Relaxed structures: Mg2PCl

Films of Mg2PCl with (11-20) faces were cut to different thicknesses. Each has the bulk's composition, and bare surfaces. The in-plane lattice was held at the bulk's, and all atoms relaxed.

Mg2PCl (P-6m2), relaxed in r2SCAN (VASP):
{"group": "P-6m2", "cell": {"a": 4.483, "c": 5.167}, "sites": [["Cl", "1e", "2/3", "1/3", 0], ["Mg", "1a", 0, 0, 0], ["Mg", "1f", "2/3", "1/3", 0.5], ["P", "1b", 0, 0, 0.5]]}

The (11-20) surface of Mg2PCl (P-6m2), 6.7 Å film, relaxed in r2SCAN (VASP):
12
Lattice="5.1667 0 0 0 7.7649 0 0 0 17.4809" pbc="T T F"
P 0.318 3.784 6.395
Mg 2.901 3.958 6.366
Cl 2.901 6.581 6.42
Mg 0.318 6.155 6.969
P 0.318 0.106 8.74
Mg 2.901 0.088 8.74
Cl 2.901 2.684 8.74
Mg 0.318 2.755 8.74
Mg 0.318 6.155 10.512
P 0.318 3.784 11.085
Mg 2.901 3.958 11.115
Cl 2.901 6.581 11.061

The (11-20) surface of Mg2PCl (P-6m2), 9.0 Å film, relaxed in r2SCAN (VASP):
16
Lattice="5.1667 0 0 0 7.7649 0 0 0 19.7214" pbc="T T F"
Mg 2.901 4.202 6.109
P 0.318 4.203 6.2
Cl 2.901 2.449 8.117
Cl 2.901 5.968 8.107
Mg 0.318 2.638 8.192
Mg 0.318 5.772 8.193
P 0.318 0.324 9.385
Mg 2.901 0.328 9.587
Mg 2.901 4.21 10.135
P 0.318 4.207 10.337
Mg 0.318 1.89 11.529
Mg 0.318 6.52 11.53
Cl 2.901 2.085 11.615
Cl 2.901 6.332 11.605
P 0.318 0.32 13.521
Mg 2.901 0.319 13.613

The (11-20) surface of Mg2PCl (P-6m2), 11.2 Å film, relaxed in r2SCAN (VASP):
20
Lattice="5.1667 0 0 0 7.7649 0 0 0 21.9619" pbc="T T F"
Mg 2.901 3.945 6.307
P 0.318 3.753 6.382
Cl 2.901 6.553 6.404
Mg 0.318 6.09 7.082
Mg 2.901 0.068 8.632
Mg 0.318 2.674 8.698
Cl 2.901 2.661 8.697
P 0.318 0.073 8.807
P 0.318 3.916 10.981
Mg 2.901 3.916 10.981
Mg 0.318 6.493 10.981
Cl 2.901 6.513 10.981
P 0.318 0.073 13.155
Mg 2.901 0.068 13.33
Mg 0.318 2.674 13.264
Cl 2.901 2.661 13.265
Mg 0.318 6.09 14.88
P 0.318 3.753 15.58
Cl 2.901 6.553 15.558
Mg 2.901 3.945 15.655

The (11-20) surface of Mg2PCl (P-6m2), 13.4 Å film, relaxed in r2SCAN (VASP):
24
Lattice="5.1667 0 0 0 7.7649 0 0 0 24.2023" pbc="T T F"
P 0.318 3.765 6.34
Mg 2.901 3.957 6.26
Cl 2.901 6.556 6.481
Mg 0.318 6.063 7.176
Mg 0.318 2.648 8.635
Cl 2.901 2.637 8.625
Mg 2.901 0.063 8.687
P 0.318 0.058 8.9
P 0.318 3.928 10.882
Mg 2.901 3.91 10.9
Mg 0.318 6.5 11.108
Cl 2.901 6.507 11.055
Mg 0.318 2.617 13.094
Cl 2.901 2.624 13.147
P 0.318 0.045 13.32
Mg 2.901 0.027 13.302
P 0.318 3.94 15.303
Mg 2.901 3.945 15.515
Mg 0.318 6.53 15.567
Cl 2.901 6.519 15.578
Mg 0.318 2.18 17.027
Cl 2.901 2.673 17.721
Mg 2.901 0.075 17.942
P 0.318 7.647 17.863

The (11-20) surface of Mg2PCl (P-6m2), 13.4 Å film, relaxed in PBEsol (VASP):
24
Lattice="5.1631 0 0 0 7.7617 0 0 0 24.2023" pbc="T T F"
P 0.318 3.75 6.331
Mg 2.899 3.962 6.255
Cl 2.899 6.543 6.511
Mg 0.318 6.025 7.245
Mg 0.318 2.648 8.625
Cl 2.899 2.64 8.606
Mg 2.899 0.06 8.705
P 0.318 0.069 8.933
P 0.318 3.939 10.863
Mg 2.899 3.916 10.88
Mg 0.318 6.506 11.132
Cl 2.899 6.512 11.07
Mg 0.318 2.625 13.07
Cl 2.899 2.631 13.133
Mg 2.899 0.035 13.323
P 0.318 0.058 13.339
P 0.318 3.95 15.27
Mg 2.899 3.941 15.497
Mg 0.318 6.529 15.577
Cl 2.899 6.521 15.596
Mg 0.318 2.145 16.957
Cl 2.899 2.662 17.691
Mg 2.899 0.081 17.947
P 0.318 7.631 17.872
